Relaxed structures: Sr3Lu4O9

In Sr3Lu4O9, every Lu atom was replaced by Sc or Y. Each began in the structure of Sr3Lu4O9, and the atoms and the lattice relaxed within its symmetry.

Sr3Sc4O9 (R3), relaxed in HSE06 (VASP):
{"group": "R3", "cell": {"a": 5.674, "c": 23.665}, "sites": [["O", "9b", 0.0173, 0.588, 0.8675], ["O", "9b", 0.0977, 0.3436, 0.3106], ["O", "9b", 0.1154, 0.7795, 0.7527], ["Sc", "3a", 0, 0, 0.1382], ["Sc", "3a", 0, 0, 0.2624], ["Sc", "3a", 0, 0, 0.5772], ["Sc", "3a", 0, 0, 0.7016], ["Sr", "3a", 0, 0, 0.0025], ["Sr", "3a", 0, 0, 0.4072], ["Sr", "3a", 0, 0, 0.8353]]}

Sr3Y4O9 (R3), relaxed in PBEsol (VASP):
{"group": "R3", "cell": {"a": 5.915, "c": 25.092}, "sites": [["O", "9b", 0.0065, 0.5964, 0.5811], ["O", "9b", 0.0126, 0.4089, 0.022], ["O", "9b", 0.0665, 0.7089, 0.4641], ["Sr", "3a", 0, 0, 0.1667], ["Sr", "3a", 0, 0, 0.6008], ["Sr", "3a", 0, 0, 0.995], ["Y", "3a", 0, 0, 0.2975], ["Y", "3a", 0, 0, 0.4237], ["Y", "3a", 0, 0, 0.7365], ["Y", "3a", 0, 0, 0.8616]]}

Sr3Sc4O9 (R3), held on the lattice of Sr3Lu4O9, relaxed in HSE06 (VASP):
{"group": "R3", "cell": {"a": 5.879, "c": 24.858}, "sites": [["O", "9b", 0.02, 0.5902, 0.8708], ["O", "9b", 0.1022, 0.3432, 0.3126], ["O", "9b", 0.1178, 0.7801, 0.753], ["Sc", "3a", 0, 0, 0.1358], ["Sc", "3a", 0, 0, 0.2609], ["Sc", "3a", 0, 0, 0.5764], ["Sc", "3a", 0, 0, 0.7003], ["Sr", "3a", 0, 0, 0.0042], ["Sr", "3a", 0, 0, 0.3974], ["Sr", "3a", 0, 0, 0.8325]]}

Sr3Sc4O9 (R3), held on the lattice of Sr3Lu4O9, relaxed in PBEsol (VASP):
{"group": "R3", "cell": {"a": 5.843, "c": 24.651}, "sites": [["O", "9b", 0.0042, 0.5545, 0.5804], ["O", "9b", 0.0087, 0.4357, 0.0208], ["O", "9b", 0.0968, 0.7437, 0.4631], ["Sc", "3a", 0, 0, 0.2996], ["Sc", "3a", 0, 0, 0.4237], ["Sc", "3a", 0, 0, 0.7386], ["Sc", "3a", 0, 0, 0.8636], ["Sr", "3a", 0, 0, 0.1673], ["Sr", "3a", 0, 0, 0.6017], ["Sr", "3a", 0, 0, 0.9959]]}

Sr3Sc4O9 (R3), held on the lattice of Sr3Lu4O9, relaxed in r2SCAN (VASP):
{"group": "R3", "cell": {"a": 5.878, "c": 24.785}, "sites": [["O", "9b", 0.0038, 0.552, 0.5804], ["O", "9b", 0.0093, 0.4358, 0.0211], ["O", "9b", 0.0976, 0.7445, 0.4634], ["Sc", "3a", 0, 0, 0.2994], ["Sc", "3a", 0, 0, 0.4236], ["Sc", "3a", 0, 0, 0.7385], ["Sc", "3a", 0, 0, 0.8634], ["Sr", "3a", 0, 0, 0.1672], ["Sr", "3a", 0, 0, 0.6008], ["Sr", "3a", 0, 0, 0.9959]]}
